Relaxed structures: Zn2Sn2As3Sb

In Zn2Sn2As3Sb, one Zn atom in 8 was replaced by Cd, Au or Hg. All runs used one cell of 32 atoms, in which the atoms and the lattice relaxed.

Zn2Sn2As3Sb (C2), relaxed in HISS:
{"group": "C2", "cell": {"a": 13.31, "b": 5.952, "c": 5.962, "beta": 116.42}, "sites": [["As", "2b", 0, 0.2162, 0.5], ["As", "4c", 0.2498, 0.7368, 0.766], ["Sb", "2a", 0, 0.7623, 0], ["Sn", "4c", 0.1279, 0.4765, 0.3875], ["Zn", "4c", 0.1307, 0.9996, 0.8671]]}

Cd substituting for Zn in Zn2Sn2As3Sb (C2), 1 in 8, relaxed in r2SCAN:
32
Lattice="-2.6813 6.0141 5.3925 -2.6734 -6.0087 5.3904 13.4151 -0.0089 -0.0218" pbc="T T T"
Zn 11.289 -0.019 0.637
Sn 7.432 -0.149 2.1
As 12.017 1.328 2.562
As 5.413 -1.718 2.683
Sn 10.05 -3.182 3.272
Sn 3.385 -0.153 3.273
Sn 10.042 2.893 3.271
As 1.406 -1.666 4.135
As 8.005 1.438 4.144
As 1.273 4.431 4.144
Zn 6.145 -3.007 4.66
Cd -0.547 0.001 4.67
Zn 6.135 2.998 4.663
Sb 4.063 -4.43 5.42
Sb 10.628 -1.458 5.382
Sb 4.016 1.596 5.36
Sb -2.673 4.603 5.401
Zn 1.944 -3.051 6.134
Zn 8.581 0.016 6.108
Zn 1.948 3.042 6.102
As 0.056 -4.591 6.623
As 6.731 -1.56 6.612
As 6.782 4.413 6.617
As 0.118 1.491 6.732
Sn 4.663 -0.145 7.445
Sn -2.009 -3.141 7.466
Sn -1.99 2.858 7.486
As 2.671 -1.733 8.088
As -4.011 1.277 8.095
Sn 0.678 -0.14 8.733
As 5.292 1.41 9.488
Zn -3.246 0 10.066

Cd substituting for Zn in Zn2Sn2As3Sb (C2), 1 in 8, relaxed in PBEsol:
32
Lattice="-2.6637 5.9956 5.3696 -2.6551 -5.9892 5.3668 13.347 -0.0097 -0.0108" pbc="T T T"
Zn 11.228 -0.017 0.642
Sn 7.397 -0.148 2.097
As 11.959 1.302 2.564
As 5.388 -1.728 2.678
Sn 10.002 -3.173 3.268
Sn 3.369 -0.152 3.265
Sn 9.995 2.884 3.267
As 1.392 -1.666 4.135
As 7.959 1.434 4.146
As 1.261 4.416 4.141
Zn 6.123 -2.993 4.646
Cd -0.541 0 4.652
Zn 6.112 2.994 4.65
Sb 3.999 1.605 5.342
Sb 4.048 -4.403 5.402
Sb 10.575 -1.442 5.371
Sb -2.654 4.601 5.378
Zn 1.935 -3.04 6.114
Zn 8.536 0.026 6.092
Zn 1.94 3.041 6.08
As 0.069 -4.58 6.584
As 6.713 -1.557 6.578
As 6.762 4.396 6.584
As 0.133 1.484 6.688
Sn -1.992 -3.132 7.435
Sn 4.645 -0.145 7.417
Sn -1.973 2.849 7.454
As 2.663 -1.744 8.059
As -3.983 1.258 8.061
Sn 0.682 -0.138 8.699
As 5.263 1.404 9.467
Zn -3.217 0.005 10.023

Cd substituting for Zn in Zn2Sn2As3Sb (C2), 1 in 8, relaxed in HISS:
32
Lattice="-2.6652 5.9819 5.3701 -2.6574 -5.9758 5.3671 13.3587 -0.0087 -0.0097" pbc="T T T"
Zn 11.248 -0.019 0.653
Sn 7.399 -0.145 2.096
As 11.977 1.342 2.575
As 5.389 -1.684 2.677
Sn 10.011 -3.16 3.268
Sn 3.371 -0.148 3.265
Sn 10.003 2.877 3.268
As 1.405 -1.649 4.098
As 7.987 1.427 4.112
As 1.286 4.406 4.108
Zn 6.119 -2.993 4.648
Cd -0.55 -0.002 4.655
Zn 6.111 2.981 4.651
Sb 4.005 1.563 5.345
Sb 4.047 -4.428 5.399
Sb 10.596 -1.475 5.372
Sb -2.658 4.554 5.376
Zn 1.942 -3.029 6.106
Zn 8.558 0.012 6.09
Zn 1.945 3.02 6.081
As 0.052 -4.566 6.619
As 6.699 -1.555 6.615
As 6.746 4.39 6.62
As 0.106 1.476 6.719
Sn -1.989 -3.122 7.438
Sn 4.656 -0.14 7.424
Sn -1.975 2.847 7.455
As 2.669 -1.697 8.057
As -3.987 1.296 8.06
Sn 0.682 -0.136 8.695
As 5.294 1.403 9.439
Zn -3.227 -0.001 10.024

Au substituting for Zn in Zn2Sn2As3Sb (C2), 1 in 8, relaxed in r2SCAN:
32
Lattice="-2.6614 5.9811 5.3654 -2.6344 -5.9484 5.3423 13.4369 -0.0302 0.0623" pbc="T T T"
Zn 11.314 -0.044 0.701
Sn 7.44 -0.158 2.133
As 5.422 -1.727 2.709
As 12.052 1.236 2.661
Sn 10.108 -3.139 3.329
Sn 3.38 -0.171 3.305
Sn 10.084 2.846 3.324
As 8.029 -4.567 4.13
As 1.336 -1.596 4.169
As 8.036 1.415 4.181
As 1.295 4.399 4.156
Au -0.528 0.059 4.615
Zn 6.195 -2.987 4.679
Zn 6.172 2.973 4.685
Sb 4.095 -4.381 5.409
Sb 10.766 -1.389 5.418
Sb 4.049 1.593 5.362
Sb -2.649 4.567 5.375
Zn 1.976 -2.996 6.109
Zn 8.664 0.021 6.133
Zn 1.964 3.003 6.105
As 0.113 -4.557 6.596
As 6.814 -1.55 6.615
As 0.133 1.428 6.631
As 6.822 4.379 6.633
Sn -1.94 -3.115 7.441
Sn 4.738 -0.13 7.44
Sn -1.931 2.852 7.468
As -3.967 1.292 8.044
As 2.738 -1.711 8.068
Sn 0.737 -0.117 8.683
Zn -3.192 0.023 10.008

Au substituting for Zn in Zn2Sn2As3Sb (C2), 1 in 8, relaxed in PBEsol:
32
Lattice="-2.6512 5.9548 5.3374 -2.6291 -5.931 5.3219 13.3911 -0.0246 0.0589" pbc="T T T"
Zn 11.272 -0.037 0.695
Sn 7.417 -0.156 2.119
As 5.405 -1.732 2.695
As 12.015 1.217 2.652
Sn 10.07 -3.126 3.318
Sn 3.366 -0.175 3.292
Sn 10.051 2.836 3.302
As 7.99 -4.55 4.123
As 1.284 4.383 4.143
As 1.322 -1.595 4.169
As 8.004 1.412 4.171
Au -0.521 0.045 4.596
Zn 6.176 -2.973 4.655
Zn 6.157 2.963 4.661
Sb 4.035 1.603 5.334
Sb -2.637 4.563 5.347
Sb 4.08 -4.349 5.385
Sb 10.726 -1.367 5.393
Zn 1.961 -2.995 6.089
Zn 8.625 0.021 6.104
Zn 1.956 2.996 6.071
As 0.112 -4.547 6.559
As 6.791 -1.545 6.572
As 0.142 1.422 6.578
As 6.81 4.361 6.587
Sn -1.943 -3.111 7.406
Sn 4.716 -0.134 7.403
Sn -1.925 2.836 7.428
As 2.723 -1.722 8.033
As -3.954 1.268 8.007
Sn 0.729 -0.12 8.64
Zn -3.179 0.018 9.96

Hg substituting for Zn in Zn2Sn2As3Sb (C2), 1 in 8, relaxed in r2SCAN:
32
Lattice="-2.6775 6.0203 5.392 -2.6712 -6.0163 5.3907 13.4147 -0.007 -0.0144" pbc="T T T"
Zn 11.287 -0.022 0.642
Sn 7.433 -0.147 2.105
As 12.021 1.331 2.564
As 5.413 -1.719 2.686
Sn 10.05 -3.184 3.281
Sn 3.383 -0.152 3.278
Sn 10.045 2.898 3.275
As 1.408 -1.677 4.145
As 8.006 1.443 4.149
As 1.275 4.438 4.147
Zn 6.148 -3.007 4.664
Hg -0.548 -0.008 4.666
Zn 6.138 3.005 4.668
Sb 4.065 -4.435 5.422
Sb 10.626 -1.458 5.393
Sb 4.02 1.597 5.364
Sb -2.669 4.605 5.401
Zn 1.946 -3.058 6.147
Zn 8.582 0.027 6.114
Zn 1.956 3.05 6.101
As 0.059 -4.6 6.625
As 6.738 -1.561 6.615
As 6.786 4.416 6.623
As 0.127 1.492 6.725
Sn 4.668 -0.144 7.45
Sn -2 -3.144 7.47
Sn -1.985 2.859 7.486
As 2.675 -1.734 8.093
As -4.006 1.279 8.095
Sn 0.681 -0.139 8.731
As 5.295 1.411 9.496
Zn -3.241 0.001 10.065

Hg substituting for Zn in Zn2Sn2As3Sb (C2), 1 in 8, relaxed in PBEsol:
32
Lattice="-2.6642 5.9971 5.3687 -2.6553 -5.991 5.3663 13.3514 -0.01 -0.0095" pbc="T T T"
Zn 11.231 -0.023 0.64
Sn 7.4 -0.147 2.097
As 11.965 1.301 2.561
As 5.389 -1.727 2.677
Sn 10.006 -3.174 3.271
Sn 3.368 -0.152 3.268
Sn 10.002 2.885 3.265
As 1.394 -1.673 4.142
As 7.963 1.438 4.143
As 1.262 4.419 4.139
Zn 6.127 -2.992 4.645
Hg -0.545 -0.011 4.65
Zn 6.115 2.994 4.651
Sb 4.003 1.604 5.342
Sb 4.051 -4.401 5.401
Sb 10.571 -1.442 5.377
Sb -2.654 4.601 5.378
Zn 1.935 -3.046 6.124
Zn 8.536 0.036 6.093
Zn 1.946 3.045 6.074
As 0.068 -4.584 6.585
As 6.717 -1.556 6.576
As 6.764 4.395 6.586
As 0.138 1.485 6.681
Sn -1.989 -3.133 7.436
Sn 4.647 -0.146 7.416
Sn -1.972 2.849 7.451
As 2.664 -1.743 8.062
As -3.982 1.26 8.061
Sn 0.683 -0.136 8.695
As 5.265 1.403 9.467
Zn -3.218 0.004 10.021

Hg substituting for Zn in Zn2Sn2As3Sb (C2), 1 in 8, relaxed in HISS:
32
Lattice="-2.6665 5.9807 5.3707 -2.6572 -5.9739 5.3677 13.3596 -0.0104 -0.0107" pbc="T T T"
Zn 11.249 -0.021 0.652
Sn 7.397 -0.145 2.094
As 11.984 1.331 2.579
As 5.387 -1.685 2.676
Sn 10.013 -3.157 3.269
Sn 3.369 -0.145 3.267
Sn 10.01 2.872 3.267
As 1.403 -1.652 4.101
As 7.989 1.428 4.109
As 1.286 4.407 4.107
Zn 6.12 -2.992 4.646
Hg -0.558 -0.022 4.662
Zn 6.113 2.98 4.651
Sb 4.008 1.565 5.347
Sb 4.047 -4.425 5.396
Sb 10.591 -1.473 5.379
Sb -2.658 4.555 5.375
Zn 1.94 -3.029 6.111
Zn 8.552 0.019 6.09
Zn 1.946 3.02 6.077
As 0.051 -4.565 6.62
As 6.701 -1.556 6.614
As 6.745 4.39 6.62
As 0.105 1.475 6.709
Sn -1.988 -3.123 7.443
Sn 4.657 -0.14 7.424
Sn -1.979 2.847 7.452
As 2.67 -1.697 8.059
As -3.989 1.297 8.062
Sn 0.682 -0.134 8.691
As 5.295 1.403 9.441
Zn -3.227 0 10.025
